Relaxed structures: Ti2NbMo5

In Ti2NbMo5, every Ti atom was replaced by Zr, Ta or W. Each began in the structure of Ti2NbMo5, and the atoms and the lattice relaxed within its symmetry.

Ti2NbMo5 (C2/m), relaxed in PBEsol (our DFT code):
{"group": "C2/m", "cell": {"a": 6.281, "b": 8.754, "c": 5.455, "beta": 123.95}, "sites": [["Mo", "2a", 0, 0, 0], ["Mo", "4e", 0.25, 0.25, 0], ["Mo", "4f", 0.25, 0.25, 0.5], ["Nb", "2d", 0, 0.5, 0.5], ["Ti", "2b", 0, 0.5, 0], ["Ti", "2c", 0, 0, 0.5]]}

Ti2NbMo5 (C2/m), relaxed in OFR2 (VASP):
{"group": "C2/m", "cell": {"a": 6.305, "b": 8.774, "c": 5.474, "beta": 123.89}, "sites": [["Mo", "2a", 0, 0, 0], ["Mo", "4e", 0.25, 0.25, 0], ["Mo", "4f", 0.25, 0.25, 0.5], ["Nb", "2d", 0, 0.5, 0.5], ["Ti", "2b", 0, 0.5, 0], ["Ti", "2c", 0, 0, 0.5]]}

Ti2NbMo5 (C2/m), relaxed in r2SCAN+SOC (our DFT code):
{"group": "C2/m", "cell": {"a": 6.332, "b": 8.804, "c": 5.504, "beta": 123.84}, "sites": [["Mo", "2a", 0, 0, 0], ["Mo", "4e", 0.25, 0.25, 0], ["Mo", "4f", 0.25, 0.25, 0.5], ["Nb", "2d", 0, 0.5, 0.5], ["Ti", "2b", 0, 0.5, 0], ["Ti", "2c", 0, 0, 0.5]]}

Ti2NbMo5 (C2/m), relaxed in HSE06 (our DFT code):
{"group": "C2/m", "cell": {"a": 6.286, "b": 8.732, "c": 5.513, "beta": 123.71}, "sites": [["Mo", "2a", 0, 0, 0], ["Mo", "4e", 0.25, 0.25, 0], ["Mo", "4f", 0.25, 0.25, 0.5], ["Nb", "2d", 0, 0.5, 0.5], ["Ti", "2b", 0, 0.5, 0], ["Ti", "2c", 0, 0, 0.5]]}

Zr2NbMo5 (C2/m), relaxed in PBEsol (our DFT code):
{"group": "C2/m", "cell": {"a": 6.437, "b": 8.956, "c": 5.593, "beta": 123.96}, "sites": [["Mo", "2a", 0, 0, 0], ["Mo", "4e", 0.25, 0.25, 0], ["Mo", "4f", 0.25, 0.25, 0.5], ["Nb", "2d", 0, 0.5, 0.5], ["Zr", "2b", 0, 0.5, 0], ["Zr", "2c", 0, 0, 0.5]]}

Zr2NbMo5 (C2/m), relaxed in r2SCAN+SOC (our DFT code):
{"group": "C2/m", "cell": {"a": 6.497, "b": 8.999, "c": 5.637, "beta": 123.6}, "sites": [["Mo", "2a", 0, 0, 0], ["Mo", "4e", 0.25, 0.25, 0], ["Mo", "4f", 0.25, 0.25, 0.5], ["Nb", "2d", 0, 0.5, 0.5], ["Zr", "2b", 0, 0.5, 0], ["Zr", "2c", 0, 0, 0.5]]}

Zr2NbMo5 (C2/m), relaxed in HSE06 (our DFT code):
{"group": "C2/m", "cell": {"a": 6.478, "b": 8.922, "c": 5.566, "beta": 122.5}, "sites": [["Mo", "2a", 0, 0, 0], ["Mo", "4e", 0.25, 0.25, 0], ["Mo", "4f", 0.25, 0.25, 0.5], ["Nb", "2d", 0, 0.5, 0.5], ["Zr", "2b", 0, 0.5, 0], ["Zr", "2c", 0, 0, 0.5]]}

Ta2NbMo5 (C2/m), relaxed in PBEsol (our DFT code):
{"group": "C2/m", "cell": {"a": 6.366, "b": 8.942, "c": 5.52, "beta": 125.01}, "sites": [["Mo", "2a", 0, 0, 0], ["Mo", "4e", 0.25, 0.25, 0], ["Mo", "4f", 0.25, 0.25, 0.5], ["Nb", "2d", 0, 0.5, 0.5], ["Ta", "2b", 0, 0.5, 0], ["Ta", "2c", 0, 0, 0.5]]}

Ta2NbMo5 (C2/m), relaxed in r2SCAN+SOC (our DFT code):
{"group": "C2/m", "cell": {"a": 6.408, "b": 9.0, "c": 5.557, "beta": 125.01}, "sites": [["Mo", "2a", 0, 0, 0], ["Mo", "4e", 0.25, 0.25, 0], ["Mo", "4f", 0.25, 0.25, 0.5], ["Nb", "2d", 0, 0.5, 0.5], ["Ta", "2b", 0, 0.5, 0], ["Ta", "2c", 0, 0, 0.5]]}

Ta2NbMo5 (C2/m), relaxed in HSE06 (our DFT code):
{"group": "C2/m", "cell": {"a": 6.375, "b": 8.916, "c": 5.529, "beta": 124.49}, "sites": [["Mo", "2a", 0, 0, 0], ["Mo", "4e", 0.25, 0.25, 0], ["Mo", "4f", 0.25, 0.25, 0.5], ["Nb", "2d", 0, 0.5, 0.5], ["Ta", "2b", 0, 0.5, 0], ["Ta", "2c", 0, 0, 0.5]]}

W2NbMo5 (C2/m), relaxed in PBEsol (our DFT code):
{"group": "C2/m", "cell": {"a": 6.303, "b": 8.901, "c": 5.457, "beta": 125.15}, "sites": [["Mo", "2a", 0, 0, 0], ["Mo", "4e", 0.25, 0.25, 0], ["Mo", "4f", 0.25, 0.25, 0.5], ["Nb", "2c", 0, 0, 0.5], ["W", "2b", 0, 0.5, 0], ["W", "2d", 0, 0.5, 0.5]]}

W2NbMo5 (C2/m), relaxed in OFR2 (VASP):
{"group": "C2/m", "cell": {"a": 6.318, "b": 8.923, "c": 5.47, "beta": 125.15}, "sites": [["Mo", "2a", 0, 0, 0], ["Mo", "4e", 0.25, 0.25, 0], ["Mo", "4f", 0.25, 0.25, 0.5], ["Nb", "2c", 0, 0, 0.5], ["W", "2b", 0, 0.5, 0], ["W", "2d", 0, 0.5, 0.5]]}

W2NbMo5 (C2/m), relaxed in r2SCAN+SOC (our DFT code):
{"group": "C2/m", "cell": {"a": 6.345, "b": 8.959, "c": 5.492, "beta": 125.15}, "sites": [["Mo", "2a", 0, 0, 0], ["Mo", "4e", 0.25, 0.25, 0], ["Mo", "4f", 0.25, 0.25, 0.5], ["Nb", "2c", 0, 0, 0.5], ["W", "2b", 0, 0.5, 0], ["W", "2d", 0, 0.5, 0.5]]}

W2NbMo5 (C2/m), relaxed in HSE06 (our DFT code):
{"group": "C2/m", "cell": {"a": 6.32, "b": 8.923, "c": 5.47, "beta": 125.18}, "sites": [["Mo", "2a", 0, 0, 0], ["Mo", "4e", 0.25, 0.25, 0], ["Mo", "4f", 0.25, 0.25, 0.5], ["Nb", "2c", 0, 0, 0.5], ["W", "2b", 0, 0.5, 0], ["W", "2d", 0, 0.5, 0.5]]}

Zr2NbMo5 (C2/m), held on the lattice of Ti2NbMo5, relaxed in r2SCAN (our DFT code):
{"group": "C2/m", "cell": {"a": 6.334, "b": 8.805, "c": 5.502, "beta": 123.85}, "sites": [["Mo", "2a", 0, 0, 0], ["Mo", "4e", 0.25, 0.25, 0], ["Mo", "4f", 0.25, 0.25, 0.5], ["Nb", "2d", 0, 0.5, 0.5], ["Zr", "2b", 0, 0.5, 0], ["Zr", "2c", 0, 0, 0.5]]}

Zr2NbMo5 (C2/m), held on the lattice of Ti2NbMo5, relaxed in PBEsol (our DFT code):
{"group": "C2/m", "cell": {"a": 6.281, "b": 8.753, "c": 5.455, "beta": 123.95}, "sites": [["Mo", "2a", 0, 0, 0], ["Mo", "4e", 0.25, 0.25, 0], ["Mo", "4f", 0.25, 0.25, 0.5], ["Nb", "2d", 0, 0.5, 0.5], ["Zr", "2b", 0, 0.5, 0], ["Zr", "2c", 0, 0, 0.5]]}

Zr2NbMo5 (C2/m), held on the lattice of Ti2NbMo5, relaxed in r2SCAN+SOC (our DFT code):
{"group": "C2/m", "cell": {"a": 6.332, "b": 8.804, "c": 5.504, "beta": 123.84}, "sites": [["Mo", "2a", 0, 0, 0], ["Mo", "4e", 0.25, 0.25, 0], ["Mo", "4f", 0.25, 0.25, 0.5], ["Nb", "2d", 0, 0.5, 0.5], ["Zr", "2b", 0, 0.5, 0], ["Zr", "2c", 0, 0, 0.5]]}

Zr2NbMo5 (C2/m), held on the lattice of Ti2NbMo5, relaxed in HSE06 (our DFT code):
{"group": "C2/m", "cell": {"a": 6.286, "b": 8.734, "c": 5.51, "beta": 123.69}, "sites": [["Mo", "2a", 0, 0, 0], ["Mo", "4e", 0.25, 0.25, 0], ["Mo", "4f", 0.25, 0.25, 0.5], ["Nb", "2d", 0, 0.5, 0.5], ["Zr", "2b", 0, 0.5, 0], ["Zr", "2c", 0, 0, 0.5]]}
